YNi2Cd (P63/mmc)

YNi2Cd was derived from YNi2Ga (P63/mmc) by replacing Ga by Cd.

We optimised the atoms and lattice with plane-wave r2SCAN in VASP, keeping the symmetry. For comparison we relaxed it with PBEsol (VASP) and the machine-learned potential PET-OMat-S.

Computing times, on virtual CPUs of a shared AMD EPYC server
Method | k-points | One run
r2SCAN (VASP) | 10×10×4 | not given
r2SCAN (GPAW) | 10×10×4 | 3 min on 8 CPUs
PBEsol (VASP) | 10×10×4 | not given
SCAN+rVV10 (VASP) | 10×10×4 | not given
PET-OMat-S | n/a | under 1 s on 1 CPU
PBEsol+DMFT (w2dynamics) | 10×10×6 | not given
One run is the wall time to compute the 8-atom cell from scratch, at fixed geometry with those k-points, plus any analysis of its bands, orbitals and charges, which differs between methods. DMFT's k-points and times are for primitive cells, which can have fewer atoms, and one run covers its bands and all the iterations of its loop.

The properties listed below are for a state with no moment on Ni. The density of states is a broadened average over interpolated bands, and can be 20% or more from the value at the Fermi level itself.

Property | r2SCAN | PBEsol | PET-OMat-S
Formation energy (eV/atom) | −0.258 | −0.282 | −0.284
Volume per atom (Å³) | 17.36 | 16.92 | 17.64
Bulk modulus (GPa) | n/a | n/a | 95
Density of states at E_F (states/eV per atom) | 0.53 | 0.56 | n/a

It has no band gap in r2SCAN. Dynamical mean-field theory (PBEsol+DMFT in w2dynamics; U = 8.5 eV and J = 0.93 eV on Ni d) describes the paramagnet at 600 K. Such results depend on U and J. The paramagnet is a Fermi liquid. It has a mass enhancement of 1.2 and no large unscreened d moment.

At 0 K, PET-OMat-S finds no imaginary vibration in a supercell of 32 atoms.

The crystal is hexagonal, P63/mmc (No. 194), with a = 4.408 Å, c = 8.252 Å. Its sites are Ni 4f (2/3, 1/3, 0.092); Cd 2a (0, 0, 0); Y 2c (1/3, 2/3, 1/4).